Computed properties of Pt2Cu3Ag3 (Fmmm)

Pt2Cu3Ag3 was derived from PtCu3 (Pm-3m) by replacing 50% of the Cu by Ag in an ordered pattern.

Our DFT code relaxed the cell in r2SCAN, with our DFT code's soft PAW datasets, plane waves to 500 eV, Gaussian smearing of 0.1 eV. A copy was also relaxed with the hybrid HSE06 (our DFT code), PBEsol (our DFT code) and the machine-learned potential PET-OMAD-S.

Computing times, on virtual CPUs of a shared AMD EPYC server
Method | k-points | One run
r2SCAN (our DFT code) | 10×10×10 | 2.3 min on 1 CPU
PBEsol (our DFT code) | 10×10×10 | 1.7 min on 1 CPU
MS0 (VASP) | 10×10×10 | not given
r2SCAN+D3(BJ)-ATM+SOC (our DFT code) | 10×10×10 | 1.7 min on 4 CPUs
HSE12 (our DFT code) | 8×8×8 | 62 s on 12 CPUs
HSE06 (our DFT code) | 8×8×8 | 74 s on 12 CPUs
PET-OMAD-S | n/a | under 1 s on 1 CPU
One run is the wall time to compute the 8-atom cell from scratch, at fixed geometry with those k-points, plus any analysis of its bands, orbitals and charges, which differs between methods.

HSE06 tends to make a metal's bands too wide and its moments too large, so a GGA is often nearer to measurement. The density of states is a broadened average over interpolated bands, and can be 20% or more from the value at the Fermi level itself.

Property | Method and value
Formation energy (eV/atom) | r2SCAN gives −0.005, HSE06 gives −0.044, PBEsol gives 0.014, PET-OMAD-S gives 0.013
Volume per atom (Å³) | r2SCAN gives 14.62, HSE06 gives 14.89, PBEsol gives 14.28, PET-OMAD-S gives 14.27
Bulk modulus (GPa) | PBEsol gives 173, PET-OMAD-S gives 163
Density of states within 0.4 eV of E_F (states/eV per atom) | r2SCAN gives 0.33, HSE06 gives 0.22, PBEsol gives 0.38
Shear modulus (GPa) | PBEsol gives 52, PET-OMAD-S gives 51
Debye temperature from elasticity (K) | PBEsol gives 274, PET-OMAD-S gives 271

It has no band gap in r2SCAN. It has none in HSE12 or HSE06 either. Local-orbital BLYP in the program SIESTA disagrees on the volume per atom, giving 16.09 Å³.

At 0 K, r2SCAN finds a vibration that is very soft or unstable, though HSE06 finds no imaginary vibration at the zone centre.

The crystal is orthorhombic, Fmmm (No. 69), with a = 7.362 Å, b = 7.878 Å, c = 8.065 Å. Its sites are Ag 8e (1/4, 1/4, 0), 4b (0, 0, 1/2); Cu 4a (0, 0, 0), 8c (0, 1/4, 1/4); Pt 8d (1/4, 0, 1/4).